Relaxed structures: In2Al4AsSb5

One point defect at a time was put into In2Al4AsSb5: Al vacancy (site 3 of 4); Sb-on-In antisite (next to 1 As and 3 Sb); As-on-Sb antisite (site 1 of 5). The perfect cell has 24 atoms. Its lattice was held, and the atoms relaxed.

In2Al4AsSb5 (P1), relaxed in r2SCAN (VASP):
24
Lattice="0.0035 -4.3803 7.2325 -0.0035 -4.3803 -7.2325 11.3827 2.1902 0.0055" pbc="T T T"
In 2.544 -4.381 -3.604
Al 9.956 -4.379 -3.582
Al 6.485 -2.189 -3.565
As 8.859 -2.189 -2.849
Sb 1.079 -6.571 -2.639
Sb 5.229 -4.38 -2.648
Sb 1.079 -2.191 -2.639
In 8.836 -6.569 -0.167
In 8.836 -2.188 -0.167
Al 1.257 -6.573 0.019
Al 5.076 -4.381 0.029
Al 1.257 -2.192 0.019
Al 5.076 0 0.029
Sb 2.542 -4.383 0.812
Sb 2.542 -0.002 0.812
Sb 6.261 -6.571 0.981
Sb 10.165 -4.379 0.968
Sb 6.261 -2.19 0.981
Sb 10.165 0.002 0.968
In 2.548 -4.381 3.629
Al 9.959 -4.379 3.65
Al 6.488 -2.189 3.668
As 8.862 -2.189 4.383
Sb 5.233 -4.38 4.585

In2Al4AsSb5 (P1), relaxed in PBEsol (VASP):
24
Lattice="0.0045 -4.3726 7.2015 -0.0045 -4.3726 -7.2015 11.3409 2.1863 0.0071" pbc="T T T"
In 2.534 -4.373 -3.587
Al 9.918 -4.371 -3.563
Al 6.458 -2.185 -3.547
As 8.831 -2.185 -2.832
Sb 1.08 -6.56 -2.631
Sb 5.204 -4.372 -2.64
Sb 1.08 -2.187 -2.631
In 8.804 -6.558 -0.165
In 8.804 -2.185 -0.165
Al 1.252 -6.561 0.023
Al 5.06 -4.373 0.03
Al 1.252 -2.189 0.023
Al 5.06 0 0.03
Sb 2.532 -4.375 0.811
Sb 2.532 -0.003 0.811
Sb 6.242 -6.559 0.976
Sb 10.12 -4.371 0.962
Sb 6.242 -2.186 0.976
Sb 10.12 0.001 0.962
In 2.538 -4.373 3.614
Al 9.922 -4.371 3.638
Al 6.462 -2.185 3.654
As 8.835 -2.185 4.369
Sb 5.209 -4.372 4.562

A neutral Al vacancy (site 3 of 4) in In2Al4AsSb5 (P1), 24-atom cell, relaxed in r2SCAN (VASP):
23
Lattice="0.0035 -4.3803 7.2325 -0.0035 -4.3803 -7.2325 11.3827 2.1902 0.0055" pbc="T T T"
Sb 2.513 -4.371 -6.4
In 2.631 -4.374 -3.564
Al 9.951 -4.376 -3.567
Al 6.455 -2.223 -3.586
As 8.839 -2.182 -2.852
Sb 1.101 -6.563 -2.647
Sb 1.103 -2.19 -2.638
Sb 5.269 -4.377 -2.474
In 8.702 -2.208 -0.152
In 8.781 -6.551 -0.147
Al 1.337 -6.493 0.015
Al 1.315 -2.247 0.027
Al 5.062 -0.016 0.02
Sb 2.847 -4.364 0.744
Sb 6.138 -6.498 0.939
Sb 6.07 -2.325 0.935
Sb 10.19 -4.344 0.959
Sb 10.147 -0.032 0.966
In 2.559 -4.378 3.56
Al 6.459 -2.161 3.65
Al 9.968 -4.376 3.657
As 8.849 -2.192 4.388
Sb 5.226 -4.383 4.579

A neutral Al vacancy (site 3 of 4) in In2Al4AsSb5 (P1), 24-atom cell, relaxed in PBEsol (VASP):
23
Lattice="0.0045 -4.3726 7.2015 -0.0045 -4.3726 -7.2015 11.3409 2.1863 0.0071" pbc="T T T"
Sb 2.525 -4.378 -6.363
Al 9.906 -4.37 -3.551
Al 6.402 -2.215 -3.6
In 2.64 -4.372 -3.536
As 8.791 -2.177 -2.849
Sb 1.107 -6.565 -2.645
Sb 1.11 -2.186 -2.625
Sb 5.254 -4.365 -2.399
In 8.637 -2.212 -0.158
In 8.724 -6.524 -0.126
Al 1.358 -6.479 0.02
Al 1.321 -2.273 0.045
Al 5.098 -0.003 0.074
Sb 2.964 -4.371 0.705
Sb 6.033 -6.334 0.889
Sb 5.983 -2.433 0.898
Sb 10.156 -4.321 0.953
Sb 10.084 -0.044 0.951
In 2.576 -4.379 3.525
Al 9.927 -4.364 3.649
Al 6.415 -2.157 3.618
As 8.806 -2.184 4.382
Sb 5.212 -4.373 4.59

A neutral Sb-on-In antisite (next to 1 As and 3 Sb) in In2Al4AsSb5 (P1), 24-atom cell, relaxed in r2SCAN (VASP):
24
Lattice="0.0035 -4.3803 7.2325 -0.0035 -4.3803 -7.2325 11.3827 2.1902 0.0055" pbc="T T T"
Sb 2.475 -4.374 -6.416
In 2.585 -4.374 -3.602
Al 10.002 -4.409 -3.608
Al 6.55 -2.193 -3.623
As 8.955 -2.193 -3.167
Sb 1.124 -6.578 -2.667
Sb 1.106 -2.186 -2.659
Sb 5.262 -4.322 -2.597
Sb 8.686 -2.18 -0.254
In 8.815 -6.576 -0.145
Al 1.248 -6.545 -0.018
Al 1.262 -2.215 -0.01
Al 5.065 -4.348 0.069
Al 5.029 -0.033 0.08
Sb 2.536 -4.386 0.826
Sb 6.218 -6.576 0.954
Sb 10.157 -4.349 0.955
Sb 10.173 -0.027 0.962
Sb 6.1 -2.186 1.213
In 2.614 -4.39 3.645
Al 9.995 -4.352 3.62
Al 6.47 -2.188 3.83
As 8.882 -2.188 4.403
Sb 5.282 -4.439 4.648

A neutral Sb-on-In antisite (next to 1 As and 3 Sb) in In2Al4AsSb5 (P1), 24-atom cell, relaxed in PBEsol (VASP):
24
Lattice="0.0045 -4.3726 7.2015 -0.0045 -4.3726 -7.2015 11.3409 2.1863 0.0071" pbc="T T T"
Sb 2.469 -4.366 -6.391
In 2.568 -4.367 -3.591
Al 9.963 -4.407 -3.575
Al 6.517 -2.191 -3.602
As 8.919 -2.19 -3.099
Sb 1.124 -6.565 -2.658
Sb 1.109 -2.18 -2.653
Sb 5.231 -4.32 -2.605
In 8.774 -6.564 -0.152
Sb 8.676 -2.179 -0.245
Al 1.243 -6.534 -0.012
Al 1.256 -2.208 -0.008
Al 5.045 -4.346 0.053
Al 5.014 -0.027 0.068
Sb 2.525 -4.375 0.827
Sb 6.198 -6.563 0.947
Sb 10.114 -4.367 0.963
Sb 10.128 -0.004 0.966
Sb 6.09 -2.185 1.18
In 2.606 -4.377 3.633
Al 9.956 -4.339 3.627
Al 6.449 -2.185 3.803
As 8.853 -2.184 4.385
Sb 5.261 -4.428 4.614

A neutral As-on-Sb antisite (site 1 of 5) in In2Al4AsSb5 (P1), 24-atom cell, relaxed in r2SCAN (VASP):
24
Lattice="0.0035 -4.3803 7.2325 -0.0035 -4.3803 -7.2325 11.3827 2.1902 0.0055" pbc="T T T"
Sb 2.49 -4.398 -6.409
Al 9.976 -4.38 -3.722
In 2.541 -4.361 -3.584
Al 6.5 -2.184 -3.562
As 8.886 -2.19 -2.865
Sb 1.074 -6.577 -2.682
Sb 5.237 -4.373 -2.644
Sb 1.054 -2.194 -2.577
In 8.892 -6.64 -0.136
In 8.906 -2.117 -0.144
Al 1.262 -6.569 -0.012
Al 5.086 -4.364 0.035
Al 5.045 -0.016 0.038
Al 1.1 -2.193 0.104
Sb 2.519 -4.365 0.814
Sb 6.27 -6.586 0.974
Sb 10.177 -4.379 0.951
Sb 6.301 -2.173 0.983
As 10.145 0.001 0.965
In 2.542 -4.41 3.639
Al 9.968 -4.378 3.631
Al 6.501 -2.19 3.68
As 8.887 -2.187 4.375
Sb 5.231 -4.382 4.59

A neutral As-on-Sb antisite (site 1 of 5) in In2Al4AsSb5 (P1), 24-atom cell, relaxed in PBEsol (VASP):
24
Lattice="0.0045 -4.3726 7.2015 -0.0045 -4.3726 -7.2015 11.3409 2.1863 0.0071" pbc="T T T"
Sb 2.478 -4.392 -6.379
Al 9.937 -4.373 -3.703
In 2.532 -4.351 -3.568
Al 6.475 -2.181 -3.544
As 8.86 -2.187 -2.847
Sb 1.075 -6.564 -2.678
Sb 5.212 -4.366 -2.636
Sb 1.056 -2.189 -2.567
In 8.858 -6.627 -0.137
In 8.874 -2.115 -0.145
Al 1.258 -6.557 -0.012
Al 5.07 -4.355 0.038
Al 5.027 -0.017 0.041
Al 1.093 -2.191 0.111
Sb 2.51 -4.357 0.814
Sb 10.133 -4.371 0.944
Sb 6.25 -6.575 0.968
Sb 6.284 -2.169 0.978
As 10.093 0.001 0.957
In 2.534 -4.403 3.625
Al 9.933 -4.369 3.617
Al 6.476 -2.186 3.668
As 8.862 -2.181 4.363
Sb 5.209 -4.375 4.568
